Crystal record: HfCrAg (P4/nmm)

HfCrAg was built from HfNbAg (P4/nmm) by replacing Nb by Cr.

We optimised the atoms and lattice with plane-wave r2SCAN in our DFT code, keeping the symmetry. For comparison we relaxed it with the hybrid HSE06 (our DFT code), PBEsol (our DFT code) and the machine-learned potential MACE-MPA-0.

Computing times, on virtual CPUs of a shared AMD EPYC server
Method | k-points | One run
r2SCAN (our DFT code) | 12×12×4 | 68 s on 1 CPU
PBEsol (our DFT code) | 12×12×4 | 38 s on 1 CPU
r2SCAN (our DFT code, second run) | 12×12×4 | 47 s on 1 CPU
mBEEF (VASP) | 12×12×4 | not given
HSE03 (our DFT code) | 10×10×3 | 47 s on 6 CPUs
HSE06 (our DFT code) | 10×10×3 | 44 s on 6 CPUs
MACE-MPA-0 | n/a | under 1 s on 1 CPU
One run is the wall time to compute the 6-atom cell from scratch, at fixed geometry with those k-points, plus any analysis of its bands, orbitals and charges, which differs between methods.

The cell's proportions changed by 34% as it relaxed. The properties listed below are for a state with no moment on Cr. HSE06 tends to make a metal's bands too wide and its moments too large, so a GGA is often nearer to measurement. The density of states is a broadened average over interpolated bands, and can be 20% or more from the value at the Fermi level itself.

The crystal is tetragonal (P4/nmm). Its primitive cell in fractional coordinates:
a, b, c = 2.965, 2.965, 11.33 Å; α, β, γ = 90°, 90°, 90°
Cr 0.5 0 0.555
Cr 0 0.5 0.445
Ag 0.5 0 0.9118
Ag 0 0.5 0.0882
Hf 0.5 0 0.2841
Hf 0 0.5 0.7159

Formation energy (eV/atom): r2SCAN gives 0.118, HSE06 gives 0.398, PBEsol gives 0.001, MACE-MPA-0 gives 0.037
Volume per atom (Å³): r2SCAN gives 16.60, HSE06 gives 16.76, PBEsol gives 16.16, MACE-MPA-0 gives 17.11
Bulk modulus (GPa): PBEsol gives 146, MACE-MPA-0 gives 107
Density of states at E_F (states/eV per atom): r2SCAN gives 0.57, HSE06 gives 0.40, PBEsol gives 0.67
Shear modulus (GPa): PBEsol gives 49, MACE-MPA-0 gives 32
Debye temperature from elasticity (K): PBEsol gives 271, MACE-MPA-0 gives 221

It has no band gap in r2SCAN, and the states at the Fermi level are mainly Cr d and Hf d. It has none in HSE03 or HSE06 either.

At 0 K, r2SCAN finds no imaginary vibration at the zone centre. In r2SCAN it is unstable against its elements.